Crystal record: Ca4Li2PbBi (R-3m)

This crystal was derived from Ca4Ag2PbBi (R-3m; itself made from Ca2AgBi by substitution) by replacing Ag by Li.

VASP relaxed the cell in PBE, with PBE PAW potentials (Li_sv, Ca_sv, Pb_d, Bi_d), a 520 eV cutoff, Gaussian smearing of 0.1 eV. That geometry also served for r2SCAN+rVV10 (VASP). A copy was also relaxed with the machine-learned potential PET-OMAD-S.

Computing times, on virtual CPUs of a shared server
Method | k-points | One run
PBE (VASP) | 7×7×7 | 2.8 min on 2 CPUs
r2SCAN+rVV10 (VASP) | 7×7×7 | 15 min on 2 CPUs
PET-OMAD-S | n/a | under 1 s on 1 CPU
One run is the wall time to compute the 8-atom cell from scratch, at fixed geometry with those k-points, plus any analysis of its bands, orbitals and charges, which differs between methods.

The density of states is a broadened average over interpolated bands, and can be 20% or more from the value at the Fermi level itself. In a related crystal, the density of states at E_F still moved on a denser k-mesh.

Formation energy (eV/atom): PBE gives −0.440, PET-OMAD-S gives −0.486
Volume per atom (Å³): PBE gives 29.03, PET-OMAD-S gives 27.80
Bulk modulus (GPa): PET-OMAD-S gives 28
Density of states at E_F (states/eV per atom): PBE gives 0.51, r2SCAN+rVV10 gives 0.41

It has no band gap in PBE.

At 0 K, PET-OMAD-S finds no imaginary vibration in a supercell of 32 atoms.

{"space_group": "R-3m (No. 166, hexagonal axes)", "abc_angstrom": [5.478, 5.478, 26.809], "angles": [90, 90, 120], "sites": [["Ca", "6c", 0, 0, 0.1248], ["Ca", "6c", 0, 0, 0.3749], ["Li", "6c", 0, 0, 0.2529], ["Pb", "3a", 0, 0, 0], ["Bi", "3b", 0, 0, 0.5]]}